Relaxed structures: TiWMo2Si8

In TiWMo2Si8, every Ti atom was replaced by V, Zr or Nb. Each began in the structure of TiWMo2Si8, and the atoms and the lattice relaxed within its symmetry.

TiWMo2Si8 (P4/mmm), relaxed in rev-vdW-DF2 (VASP):
{"group": "P4/mmm", "cell": {"a": 3.209, "c": 15.953}, "sites": [["Mo", "2g", 0, 0, 0.2466], ["Si", "2g", 0, 0, 0.0822], ["Si", "2g", 0, 0, 0.4135], ["Si", "2h", 0.5, 0.5, 0.1664], ["Si", "2h", 0.5, 0.5, 0.331], ["Ti", "1d", 0.5, 0.5, 0.5], ["W", "1c", 0.5, 0.5, 0]]}

TiWMo2Si8 (P4/mmm), relaxed in MS0 (VASP):
{"group": "P4/mmm", "cell": {"a": 3.194, "c": 15.942}, "sites": [["Mo", "2g", 0, 0, 0.246], ["Si", "2g", 0, 0, 0.0818], ["Si", "2g", 0, 0, 0.4124], ["Si", "2h", 0.5, 0.5, 0.1658], ["Si", "2h", 0.5, 0.5, 0.33], ["Ti", "1d", 0.5, 0.5, 0.5], ["W", "1c", 0.5, 0.5, 0]]}

TiWMo2Si8 (P4/mmm), relaxed in r2SCAN+SOC (our DFT code):
{"group": "P4/mmm", "cell": {"a": 3.196, "c": 15.871}, "sites": [["Mo", "2g", 0, 0, 0.2464], ["Si", "2g", 0, 0, 0.082], ["Si", "2g", 0, 0, 0.4127], ["Si", "2h", 0.5, 0.5, 0.1661], ["Si", "2h", 0.5, 0.5, 0.3307], ["Ti", "1d", 0.5, 0.5, 0.5], ["W", "1c", 0.5, 0.5, 0]]}

TiWMo2Si8 (P4/mmm), relaxed in HISS (our DFT code):
{"group": "P4/mmm", "cell": {"a": 3.173, "c": 15.778}, "sites": [["Mo", "2g", 0, 0, 0.2464], ["Si", "2g", 0, 0, 0.0819], ["Si", "2g", 0, 0, 0.4123], ["Si", "2h", 0.5, 0.5, 0.1665], ["Si", "2h", 0.5, 0.5, 0.3296], ["Ti", "1d", 0.5, 0.5, 0.5], ["W", "1c", 0.5, 0.5, 0]]}

VWMo2Si8 (P4/mmm), relaxed in PBEsol (our DFT code):
{"group": "P4/mmm", "cell": {"a": 3.174, "c": 15.618}, "sites": [["Mo", "2g", 0, 0, 0.2509], ["Si", "2g", 0, 0, 0.0838], ["Si", "2g", 0, 0, 0.4207], ["Si", "2h", 0.5, 0.5, 0.1691], ["Si", "2h", 0.5, 0.5, 0.3365], ["V", "1d", 0.5, 0.5, 0.5], ["W", "1c", 0.5, 0.5, 0]]}

VWMo2Si8 (P4/mmm), relaxed in rev-vdW-DF2 (VASP):
{"group": "P4/mmm", "cell": {"a": 3.196, "c": 15.704}, "sites": [["Mo", "2g", 0, 0, 0.2508], ["Si", "2g", 0, 0, 0.0837], ["Si", "2g", 0, 0, 0.4207], ["Si", "2h", 0.5, 0.5, 0.1691], ["Si", "2h", 0.5, 0.5, 0.3363], ["V", "1d", 0.5, 0.5, 0.5], ["W", "1c", 0.5, 0.5, 0]]}

VWMo2Si8 (P4/mmm), relaxed in MS0 (VASP):
{"group": "P4/mmm", "cell": {"a": 3.179, "c": 15.682}, "sites": [["Mo", "2g", 0, 0, 0.2504], ["Si", "2g", 0, 0, 0.0834], ["Si", "2g", 0, 0, 0.4205], ["Si", "2h", 0.5, 0.5, 0.1688], ["Si", "2h", 0.5, 0.5, 0.3359], ["V", "1d", 0.5, 0.5, 0.5], ["W", "1c", 0.5, 0.5, 0]]}

VWMo2Si8 (P4/mmm), relaxed in r2SCAN+SOC (our DFT code):
{"group": "P4/mmm", "cell": {"a": 3.183, "c": 15.607}, "sites": [["Mo", "2g", 0, 0, 0.2508], ["Si", "2g", 0, 0, 0.0836], ["Si", "2g", 0, 0, 0.4207], ["Si", "2h", 0.5, 0.5, 0.169], ["Si", "2h", 0.5, 0.5, 0.3364], ["V", "1d", 0.5, 0.5, 0.5], ["W", "1c", 0.5, 0.5, 0]]}

VWMo2Si8 (P4/mmm), relaxed in HSE06 (our DFT code):
{"group": "P4/mmm", "cell": {"a": 3.173, "c": 15.588}, "sites": [["Mo", "2g", 0, 0, 0.2509], ["Si", "2g", 0, 0, 0.0836], ["Si", "2g", 0, 0, 0.421], ["Si", "2h", 0.5, 0.5, 0.1695], ["Si", "2h", 0.5, 0.5, 0.3359], ["V", "1d", 0.5, 0.5, 0.5], ["W", "1c", 0.5, 0.5, 0]]}

VWMo2Si8 (P4/mmm), relaxed in HISS (our DFT code):
{"group": "P4/mmm", "cell": {"a": 3.158, "c": 15.508}, "sites": [["Mo", "2g", 0, 0, 0.251], ["Si", "2g", 0, 0, 0.0836], ["Si", "2g", 0, 0, 0.4212], ["Si", "2h", 0.5, 0.5, 0.1696], ["Si", "2h", 0.5, 0.5, 0.3361], ["V", "1d", 0.5, 0.5, 0.5], ["W", "1c", 0.5, 0.5, 0]]}

ZrWMo2Si8 (P4/mmm), relaxed in PBEsol (our DFT code):
{"group": "P4/mmm", "cell": {"a": 3.204, "c": 16.324}, "sites": [["Mo", "2g", 0, 0, 0.2396], ["Si", "2g", 0, 0, 0.0796], ["Si", "2g", 0, 0, 0.3976], ["Si", "2h", 0.5, 0.5, 0.1612], ["Si", "2h", 0.5, 0.5, 0.3208], ["W", "1c", 0.5, 0.5, 0], ["Zr", "1d", 0.5, 0.5, 0.5]]}

ZrWMo2Si8 (P4/mmm), relaxed in rev-vdW-DF2 (VASP):
{"group": "P4/mmm", "cell": {"a": 3.227, "c": 16.417}, "sites": [["Mo", "2g", 0, 0, 0.2394], ["Si", "2g", 0, 0, 0.0794], ["Si", "2g", 0, 0, 0.3976], ["Si", "2h", 0.5, 0.5, 0.1612], ["Si", "2h", 0.5, 0.5, 0.3206], ["W", "1c", 0.5, 0.5, 0], ["Zr", "1d", 0.5, 0.5, 0.5]]}

ZrWMo2Si8 (P4/mmm), relaxed in MS0 (VASP):
{"group": "P4/mmm", "cell": {"a": 3.21, "c": 16.409}, "sites": [["Mo", "2g", 0, 0, 0.2388], ["Si", "2g", 0, 0, 0.079], ["Si", "2g", 0, 0, 0.3961], ["Si", "2h", 0.5, 0.5, 0.1605], ["Si", "2h", 0.5, 0.5, 0.3196], ["W", "1c", 0.5, 0.5, 0], ["Zr", "1d", 0.5, 0.5, 0.5]]}

ZrWMo2Si8 (P4/mmm), relaxed in r2SCAN+SOC (our DFT code):
{"group": "P4/mmm", "cell": {"a": 3.215, "c": 16.362}, "sites": [["Mo", "2g", 0, 0, 0.2387], ["Si", "2g", 0, 0, 0.079], ["Si", "2g", 0, 0, 0.3957], ["Si", "2h", 0.5, 0.5, 0.1605], ["Si", "2h", 0.5, 0.5, 0.3194], ["W", "1c", 0.5, 0.5, 0], ["Zr", "1d", 0.5, 0.5, 0.5]]}

ZrWMo2Si8 (P4/mmm), relaxed in HSE06 (our DFT code):
{"group": "P4/mmm", "cell": {"a": 3.207, "c": 16.33}, "sites": [["Mo", "2g", 0, 0, 0.2389], ["Si", "2g", 0, 0, 0.0788], ["Si", "2g", 0, 0, 0.396], ["Si", "2h", 0.5, 0.5, 0.1608], ["Si", "2h", 0.5, 0.5, 0.3187], ["W", "1c", 0.5, 0.5, 0], ["Zr", "1d", 0.5, 0.5, 0.5]]}

ZrWMo2Si8 (P4/mmm), relaxed in HISS (our DFT code):
{"group": "P4/mmm", "cell": {"a": 3.193, "c": 16.269}, "sites": [["Mo", "2g", 0, 0, 0.2386], ["Si", "2g", 0, 0, 0.0787], ["Si", "2g", 0, 0, 0.3956], ["Si", "2h", 0.5, 0.5, 0.1606], ["Si", "2h", 0.5, 0.5, 0.3182], ["W", "1c", 0.5, 0.5, 0], ["Zr", "1d", 0.5, 0.5, 0.5]]}

NbWMo2Si8 (P4/mmm), relaxed in rev-vdW-DF2 (VASP):
{"group": "P4/mmm", "cell": {"a": 3.229, "c": 15.941}, "sites": [["Mo", "2g", 0, 0, 0.2461], ["Nb", "1d", 0.5, 0.5, 0.5], ["Si", "2g", 0, 0, 0.0819], ["Si", "2g", 0, 0, 0.4131], ["Si", "2h", 0.5, 0.5, 0.1659], ["Si", "2h", 0.5, 0.5, 0.329], ["W", "1c", 0.5, 0.5, 0]]}

NbWMo2Si8 (P4/mmm), relaxed in MS0 (VASP):
{"group": "P4/mmm", "cell": {"a": 3.211, "c": 15.9}, "sites": [["Mo", "2g", 0, 0, 0.2461], ["Nb", "1d", 0.5, 0.5, 0.5], ["Si", "2g", 0, 0, 0.0818], ["Si", "2g", 0, 0, 0.4136], ["Si", "2h", 0.5, 0.5, 0.1657], ["Si", "2h", 0.5, 0.5, 0.3291], ["W", "1c", 0.5, 0.5, 0]]}

NbWMo2Si8 (P4/mmm), relaxed in r2SCAN+SOC (our DFT code):
{"group": "P4/mmm", "cell": {"a": 3.217, "c": 15.845}, "sites": [["Mo", "2g", 0, 0, 0.2461], ["Nb", "1d", 0.5, 0.5, 0.5], ["Si", "2g", 0, 0, 0.0818], ["Si", "2g", 0, 0, 0.4131], ["Si", "2h", 0.5, 0.5, 0.1657], ["Si", "2h", 0.5, 0.5, 0.329], ["W", "1c", 0.5, 0.5, 0]]}

NbWMo2Si8 (P4/mmm), relaxed in HSE06 (our DFT code):
{"group": "P4/mmm", "cell": {"a": 3.207, "c": 15.825}, "sites": [["Mo", "2g", 0, 0, 0.2462], ["Nb", "1d", 0.5, 0.5, 0.5], ["Si", "2g", 0, 0, 0.0818], ["Si", "2g", 0, 0, 0.4135], ["Si", "2h", 0.5, 0.5, 0.1662], ["Si", "2h", 0.5, 0.5, 0.3285], ["W", "1c", 0.5, 0.5, 0]]}

NbWMo2Si8 (P4/mmm), relaxed in HISS (our DFT code):
{"group": "P4/mmm", "cell": {"a": 3.195, "c": 15.753}, "sites": [["Mo", "2g", 0, 0, 0.2461], ["Nb", "1d", 0.5, 0.5, 0.5], ["Si", "2g", 0, 0, 0.0818], ["Si", "2g", 0, 0, 0.4133], ["Si", "2h", 0.5, 0.5, 0.1662], ["Si", "2h", 0.5, 0.5, 0.3282], ["W", "1c", 0.5, 0.5, 0]]}
